Relaxed structures: Fe3CoNi8

One point defect at a time was put into Fe3CoNi8: Fe vacancy (next to 1 Co and 11 Ni); Co-on-Fe antisite (next to 1 Co and 11 Ni); Fe-on-Ni antisite (site 1 of 3). The perfect cell has 24 atoms. Its lattice was held, and the atoms relaxed.

Fe3CoNi8 (Cmmm), spin-polarized, relaxed in r2SCAN:
{"group": "Cmmm", "cell": {"a": 4.951, "b": 14.859, "c": 3.542}, "sites": [["Co", "2b", 0, 0.5, 0], ["Fe", "2a", 0, 0, 0], ["Fe", "4i", 0, 0.3346, 0], ["Ni", "4f", 0.25, 0.25, 0.5], ["Ni", "4i", 0, 0.1676, 0], ["Ni", "8q", 0.2482, 0.0837, 0.5]]}

A neutral Fe vacancy (next to 1 Co and 11 Ni) in Fe3CoNi8 (Cmmm), 24-atom cell, spin-polarized, relaxed in r2SCAN:
23
Lattice="4.9509 0 3.5418 -4.9509 0 3.5418 2.4755 -7.4294 0" pbc="T T T"
Ni 1.231 -6.176 1.787
Ni 3.718 -6.176 1.761
Ni -1.227 -3.728 1.786
Ni 1.229 -3.727 1.78
Ni -1.235 -1.244 1.796
Ni 1.235 -1.243 1.752
Fe 2.501 -7.427 3.542
Fe 7.399 -7.406 3.542
Co -0.002 -7.332 3.542
Fe 4.95 -4.97 3.542
Ni -2.448 -4.947 3.542
Ni 2.45 -4.948 3.542
Fe -2.484 -2.504 3.542
Ni 0.011 -2.515 3.542
Fe 2.484 -2.489 3.542
Ni 4.94 -2.48 3.542
Co 2.478 -0.009 3.542
Ni 1.231 -6.176 5.297
Ni 3.718 -6.176 5.323
Ni -1.227 -3.728 5.298
Ni 1.229 -3.727 5.304
Ni -1.235 -1.244 5.288
Ni 1.235 -1.243 5.331

A neutral Fe vacancy (next to 1 Co and 11 Ni) in Fe3CoNi8 (Cmmm), 24-atom cell, spin-polarized, relaxed in PBEsol:
23
Lattice="4.9157 0 3.5133 -4.9157 0 3.5133 2.4578 -7.3691 0" pbc="T T T"
Fe 2.446 -7.338 0
Ni 3.693 -6.133 1.746
Ni 1.222 -6.132 1.77
Ni -1.221 -3.694 1.767
Ni 1.221 -3.694 1.764
Ni -1.225 -1.229 1.758
Ni 1.226 -1.229 1.758
Fe 2.469 -7.364 3.513
Co 4.917 -7.368 3.513
Co -0.002 -7.342 3.513
Ni -2.434 -4.903 3.513
Ni 2.434 -4.908 3.513
Fe 4.916 -4.93 3.513
Ni 0.002 -2.492 3.513
Fe 2.467 -2.472 3.513
Ni 4.914 -2.462 3.513
Fe -2.466 -2.44 3.513
Ni 1.222 -6.132 5.256
Ni 3.693 -6.133 5.28
Ni -1.221 -3.694 5.26
Ni 1.221 -3.694 5.262
Ni -1.225 -1.229 5.269
Ni 1.226 -1.229 5.269

A neutral Co-on-Fe antisite (next to 1 Co and 11 Ni) in Fe3CoNi8 (Cmmm), 24-atom cell, spin-polarized, relaxed in r2SCAN:
24
Lattice="4.9509 0 3.5418 -4.9509 0 3.5418 2.4755 -7.4294 0" pbc="T T T"
Ni 1.237 -6.181 1.78
Ni 3.713 -6.181 1.763
Ni -1.235 -3.72 1.781
Ni 1.235 -3.72 1.779
Ni -1.229 -1.244 1.775
Ni 1.23 -1.244 1.77
Co -0.001 -7.415 3.542
Co 0 -4.977 3.542
Fe 4.95 -4.965 3.542
Ni -2.472 -4.94 3.542
Ni 2.471 -4.94 3.542
Fe -2.482 -2.456 3.542
Ni 0.002 -2.498 3.542
Fe 2.483 -2.457 3.542
Ni 4.949 -2.491 3.542
Fe 0.009 -0.005 3.542
Co 2.477 0 3.542
Fe 4.941 -0.003 3.542
Ni 1.237 -6.181 5.304
Ni 3.713 -6.181 5.32
Ni -1.235 -3.72 5.302
Ni 1.235 -3.72 5.305
Ni -1.229 -1.244 5.309
Ni 1.23 -1.244 5.314

A neutral Co-on-Fe antisite (next to 1 Co and 11 Ni) in Fe3CoNi8 (Cmmm), 24-atom cell, spin-polarized, relaxed in PBEsol:
24
Lattice="4.9157 0 3.5133 -4.9157 0 3.5133 2.4578 -7.3691 0" pbc="T T T"
Ni 1.224 -6.138 1.762
Ni 3.691 -6.138 1.753
Ni -1.225 -3.688 1.764
Ni 1.225 -3.688 1.763
Ni -1.229 -1.23 1.761
Ni 1.229 -1.229 1.754
Co -0.001 -7.346 3.513
Ni -2.452 -4.904 3.513
Co 0 -4.937 3.513
Ni 2.452 -4.904 3.513
Fe 4.916 -4.925 3.513
Ni 0.002 -2.47 3.513
Ni 4.914 -2.465 3.513
Fe -2.463 -2.444 3.513
Fe 2.463 -2.44 3.513
Fe 0.008 -0.004 3.513
Co 2.458 0 3.513
Fe 4.907 -0.001 3.513
Ni 1.224 -6.138 5.265
Ni 3.691 -6.138 5.273
Ni -1.225 -3.688 5.263
Ni 1.225 -3.688 5.264
Ni -1.229 -1.23 5.266
Ni 1.229 -1.229 5.273

A neutral Fe-on-Ni antisite (site 1 of 3) in Fe3CoNi8 (Cmmm), 24-atom cell, spin-polarized, relaxed in r2SCAN:
24
Lattice="4.9509 0 3.5418 -4.9509 0 3.5418 2.4755 -7.4294 0" pbc="T T T"
Fe 2.479 -7.425 0.014
Ni 1.255 -6.177 1.771
Ni 3.723 -6.199 1.771
Ni -1.235 -3.72 1.771
Ni 1.247 -3.716 1.771
Ni 3.702 -3.726 1.771
Ni 1.213 -1.255 1.771
Ni -1.238 -1.245 1.771
Fe 2.479 -7.425 3.527
Fe 0.008 -4.97 3.543
Fe 4.959 -4.97 3.541
Ni -2.468 -4.94 3.541
Ni 2.483 -4.94 3.543
Fe -2.49 -2.459 3.526
Ni -0.006 -2.492 3.527
Co -2.474 0 3.53
Fe 2.461 -2.459 3.557
Ni 4.945 -2.492 3.556
Co 2.477 0 3.553
Ni 1.258 -6.164 5.313
Ni 3.707 -6.189 5.313
Ni 1.234 -3.707 5.313
Fe -1.235 -1.245 5.313
Ni 1.224 -1.236 5.313

A neutral Fe-on-Ni antisite (site 1 of 3) in Fe3CoNi8 (Cmmm), 24-atom cell, spin-polarized, relaxed in PBEsol:
24
Lattice="4.9157 0 3.5133 -4.9157 0 3.5133 2.4578 -7.3691 0" pbc="T T T"
Fe 2.459 -7.366 0.007
Ni 3.699 -6.151 1.757
Ni 1.236 -6.138 1.757
Ni -1.229 -3.686 1.757
Ni 1.232 -3.689 1.757
Ni 3.675 -3.689 1.757
Ni -1.232 -1.23 1.757
Ni 1.215 -1.239 1.757
Fe 2.459 -7.366 3.506
Ni -2.454 -4.903 3.512
Fe 0.005 -4.928 3.517
Ni 2.462 -4.903 3.514
Fe 4.92 -4.928 3.51
Ni -0.006 -2.464 3.506
Ni 4.909 -2.464 3.521
Fe -2.467 -2.44 3.508
Fe 2.448 -2.44 3.519
Co -2.45 -0.008 3.508
Co 2.466 -0.008 3.518
Ni 1.24 -6.129 5.27
Ni 3.687 -6.139 5.27
Ni 1.226 -3.68 5.27
Fe -1.227 -1.228 5.27
Ni 1.22 -1.215 5.27
